Trigonal RhCu3Al3 from first principles

RhCu3Al3 was derived from PtCu3Al3 (R3m; itself made from Cu by substitution) by replacing Pt by Ru, then replacing Ru by Rh.

Method
We optimised the atoms and lattice with plane-wave r2SCAN in VASP, keeping the symmetry. For comparison we relaxed it with the machine-learned potential MACE-MPA-0 and vdW-DF2 (VASP).

Computing times, on virtual CPUs of a shared Intel Xeon server
Method | k-points | One run
r2SCAN (VASP) | 16×16×16 | 5.1 min on 16 CPUs
vdW-DF2 (VASP) | 16×16×16 | 2.9 min on 8 CPUs
MACE-MPA-0 | n/a | under 1 s on 1 CPU
One run is the wall time to compute the 7-atom cell from scratch, at fixed geometry with those k-points, plus any analysis of its bands, orbitals and charges, which differs between methods.

vdW-DF2 is the second nonlocal van der Waals functional, made for molecules. The density of states is a broadened average over interpolated bands, and can be 20% or more from the value at the Fermi level itself.

Properties
Property | Method and value
Formation energy (eV/atom) | r2SCAN gives −0.152, MACE-MPA-0 gives −0.161, vdW-DF2 gives −0.163
Volume per atom (Å³) | r2SCAN gives 13.49, MACE-MPA-0 gives 13.80, vdW-DF2 gives 14.94
Bulk modulus (GPa) | MACE-MPA-0 gives 117
Density of states at E_F (states/eV per atom) | r2SCAN gives 0.38, vdW-DF2 gives 0.44

It has no band gap in r2SCAN, and the states at the Fermi level are mainly Rh d and Cu d.

Stability
At 0 K, MACE-MPA-0 finds no imaginary vibration in a supercell of 28 atoms.

Structure
The crystal is trigonal (R3m). Its primitive cell in fractional coordinates:
a, b, c = 2.756, 2.756, 14.445 Å; α, β, γ = 95.47°, 95.47°, 60°
Al 0.0036 0.0036 0.0108
Al 0.2833 0.2833 0.8499
Al 0.8556 0.8556 0.5668
Cu 0.5698 0.5698 0.7095
Cu 0.1425 0.1425 0.4274
Cu 0.4306 0.4306 0.2917
Rh 0.7146 0.7146 0.1439